Computed properties of In2CS (R-3m)

The starting structure is that of InSb (Fm-3m), with Sb replaced by equal parts of C and S in one ordered arrangement.

We optimised the atoms and lattice with plane-wave PBEsol in VASP, keeping the symmetry. For comparison we relaxed it with the machine-learned potential PET-MAD-S 1.6.

Computing times, on virtual CPUs of a shared server
Method | k-points | One run
PBEsol (VASP) | 12×12×12 | 3.2 min on 2 CPUs
PET-MAD-S 1.6 | n/a | under 1 s on 1 CPU
One run is the wall time to compute the 4-atom cell from scratch, at fixed geometry with those k-points, plus any analysis of its bands, orbitals and charges, which differs between methods.

The density of states is a broadened average over interpolated bands, and can be 20% or more from the value at the Fermi level itself. The formation energy's elemental references include diamond-cubic C and the S8 molecule. The Fermi velocity is from interpolated bands, which at times puts it 10 to 20% too low.

data_In2CS
_symmetry_space_group_name_H-M 'R-3m'
_symmetry_Int_Tables_number 166
_cell_length_a 3.55
_cell_length_b 3.55
_cell_length_c 18.27
_cell_angle_alpha 90
_cell_angle_beta 90
_cell_angle_gamma 120
loop_
_atom_site_label
_atom_site_fract_x
_atom_site_fract_y
_atom_site_fract_z
C1 0 0 0
S1 0 0 0.5
In1 0 0 0.2658

Formation energy (eV/atom): PBEsol gives 0.378, PET-MAD-S 1.6 gives 0.254
Volume per atom (Å³): PBEsol gives 16.62, PET-MAD-S 1.6 gives 16.81
Bulk modulus (GPa): PET-MAD-S 1.6 gives 105
Density of states at E_F (states/eV per atom): PBEsol gives 0.25
Mean Fermi velocity (10⁵ m/s): PBEsol gives 6.0

It has no band gap in PBEsol.

At 0 K, PET-MAD-S 1.6 finds no imaginary vibration in a supercell of 32 atoms. In PBEsol it is unstable against its elements.